MoNi2Si2 (I4/mmm)

MoNi2Si2 was derived from NbNi2Si2 (I4/mmm) by replacing Nb by Mo.

Method
Structure relaxed by r2SCAN in our DFT code. Relaxed separately: PBEsol (our DFT code), the machine-learned potential SevenNet-l3i5 and TM (VASP).

Computing times, on virtual CPUs of a shared AMD EPYC server
Method | k-points | One run
r2SCAN (our DFT code) | 10×10×10 | 49 s on 1 CPU
r2SCAN (GPAW) | 10×10×10 | not given
PBEsol (our DFT code) | 10×10×10 | 33 s on 1 CPU
SCAN (VASP) | 10×10×10 | not given
TM (VASP) | 10×10×10 | not given
HSE06 (VASP) | 10×10×10 | not given
SevenNet-l3i5 | n/a | 1 s on 1 CPU
PBEsol+DMFT (w2dynamics) | 16×16×16 | not given
One run is the wall time to compute the 5-atom cell from scratch, at fixed geometry with those k-points, plus any analysis of its bands, orbitals and charges, which differs between methods. HSE06 (VASP) takes its exact exchange from every second k-point along each axis. DMFT's k-points and times are for primitive cells, which can have fewer atoms, and one run covers its bands and all the iterations of its loop.

The properties listed below are for a state with no moment on Ni. TM is Tao and Mo's meta-GGA, which comes from an expansion of the density matrix.

Properties
Property | r2SCAN | PBEsol | SevenNet-l3i5 | TM
Formation energy (eV/atom) | −0.364 | −0.432 | −0.299 | −0.473
Volume per atom (Å³) | 12.30 | 12.22 | 12.76 | 12.24
Bulk modulus (GPa) | n/a | 220 | n/a | n/a
Shear modulus (GPa) | n/a | 51 | n/a | n/a
Highest TO phonon at Γ (cm⁻¹) | n/a | 575 | 599 | n/a

It has no band gap in r2SCAN. It has none in HSE06 either. Dynamical mean-field theory (PBEsol+DMFT in w2dynamics; U = 3.2 eV and J = 0.53 eV on Mo d; U = 8.5 eV and J = 0.93 eV on Ni d) describes the paramagnet at 600 K. Such results depend on U and J. The paramagnet is a Fermi liquid. It has a mass enhancement of 1.2 and no large unscreened d moment.

Stability
At 0 K, PBEsol finds no imaginary vibration at the zone centre, though SevenNet-l3i5 finds it unstable against strain.

Structure
Tetragonal, I4/mmm (No. 139), with a = 3.453 Å, c = 10.312 Å
Si 4e (0, 0, 0.3874)
Ni 4d (0, 1/2, 1/4)
Mo 2a (0, 0, 0)